CaInCl3 (R3m)

The starting structure is a calculated one from the Alexandria database (agm002142665).

How was it computed?
We optimised the atoms and lattice with plane-wave HSE06 in our DFT code, keeping the symmetry. We then ran G0W0@r2SCAN (VASP) on the result. For comparison we relaxed it with r2SCAN (our DFT code).

Computing times, on virtual CPUs of a shared AMD EPYC server
Method | k-points | One run
HSE06 (our DFT code) | 5×5×5 | 49 s on 2 CPUs
HSE06 (VASP) | 3×3×3 | not given
r2SCAN (our DFT code) | 5×5×5 | 27 s on 1 CPU
SCAN (GPAW) | 5×5×5 | not given
TASK (VASP) | 5×5×5 | not given
DD-RSH-CAM (VASP) | 3×3×3 | not given
G0W0@r2SCAN (VASP) | 4×4×4 | not given
QSGW (VASP) | 2×2×2 | not given
RPA@r2SCAN (VASP) | n/a | not given
G0W0+BSE (VASP) | 6×6×6 | not given
One run is the wall time to compute the 5-atom cell from scratch, at fixed geometry with those k-points, plus any analysis of its bands, orbitals and charges, which differs between methods. One run of DD-RSH-CAM (VASP) leaves out the run for its permittivity. Semilocal runs correct the energies, forces and stresses of HSE06 (VASP) for a coarse k-mesh, and a single run's time leaves them out. The time of a method with +BSE in its name includes its semilocal bands and screening, but not the run whose gap it borrows. The RPA's time for a cell covers about twenty starts of its program, on the primitive cell and several k-meshes, which count as one run.

A machine-learned potential finds that this structure, once disturbed, distorts and gains at least 11 meV per atom. The G0W0@r2SCAN gap is rough, as its basis and k-mesh aren't fully converged.

Where are the atoms?
The crystal is trigonal (R3m). Its primitive cell in POSCAR format:
CaInCl3
1.0
3.813 2.2014 3.2058
-3.813 2.2014 3.2058
0 -4.4029 3.2058
Cl Ca In
3 1 1
Direct
0.0276 0.5024 0.0276
0.0276 0.0276 0.5024
0.5024 0.0276 0.0276
0.9989 0.9989 0.9989
0.4129 0.4129 0.4129

What is known of its stability?
At 0 K, PBEsol in our DFT code finds no imaginary vibration at the zone centre, though the machine-learned potential PET-OMAD-S finds it unstable, with imaginary vibration in a supercell of 40 atoms (down to 45i cm⁻¹). The RPA's numerical error is about 5 meV per atom in a crystal with a clear gap and 15 in one without, or at times three times that, so it doesn't resolve smaller differences. In RPA@r2SCAN (VASP), at the HSE06 geometry, this crystal's formation energy from the elements is −1.998 eV/atom.

What does the calculation predict?
Band gap (eV): HSE06 gives 4.74, G0W0@r2SCAN gives 6.12, r2SCAN gives 4.20
Formation energy (eV/atom): HSE06 gives −1.881, r2SCAN gives −2.015
Volume per atom (Å³): HSE06 gives 32.29, r2SCAN gives 31.65
Bulk modulus (GPa): HSE06 gives 21, r2SCAN gives 22

In HSE06 the gap is direct. QSGW tends to overestimate gaps. The self-consistent QSGW in the program VASP gives a band gap of 6.73 eV. Excitons were added by the Bethe-Salpeter equation (G0W0+BSE, in VASP), on PBEsol bands moved rigidly to the gap of G0W0@r2SCAN. In tests, such excitons' binding energies lay up to 35% above those of published calculations. The ions are held still. In a polar crystal their screening weakens the real binding, at times severalfold if it is well under 1 eV. The equation's k-mesh and limited bands can put its refractive index 5% off, or 10% near the absorption edge. Too narrow a borrowed gap puts the excitons too low by as much, and an index too high. In G0W0+BSE, the lowest direct exciton's binding energy is 0.66 eV, the lowest bright exciton's energy is 5.46 eV and the mean refractive index at 589 nm is 1.87. The binding energy counts from the smallest direct gap, and that exciton is bright. The cohesive energies that follow leave out zero-point motion and spin-orbit coupling. Auxiliary-field quantum Monte Carlo (AFQMC, in our DFT code with VASP) gives a cohesive energy of 3.74 ± 0.11 eV/atom at the HSE06 geometry, while PBEsol gives 3.69, r2SCAN gives 3.69, Hartree-Fock gives 2.78 and the RPA on Hartree-Fock's orbitals gives 3.56.